Relaxed structures: Hf3TiC4

In Hf3TiC4, every Ti atom was replaced by Zr or Ta. Each began in the structure of Hf3TiC4, and the atoms and the lattice relaxed within its symmetry.

Hf3ZrC4 (P4/mmm), relaxed in PBEsol:
{"group": "P4/mmm", "cell": {"a": 3.268, "c": 9.246}, "sites": [["C", "1a", 0, 0, 0], ["C", "1b", 0, 0, 0.5], ["C", "2h", 0.5, 0.5, 0.2483], ["Hf", "1c", 0.5, 0.5, 0], ["Hf", "2g", 0, 0, 0.2489], ["Zr", "1d", 0.5, 0.5, 0.5]]}

Hf3ZrC4 (P4/mmm), held on the lattice of Hf3TiC4, relaxed in PBEsol:
{"group": "P4/mmm", "cell": {"a": 3.215, "c": 9.06}, "sites": [["C", "1a", 0, 0, 0], ["C", "1b", 0, 0, 0.5], ["C", "2h", 0.5, 0.5, 0.2484], ["Hf", "1c", 0.5, 0.5, 0], ["Hf", "2g", 0, 0, 0.2491], ["Zr", "1d", 0.5, 0.5, 0.5]]}
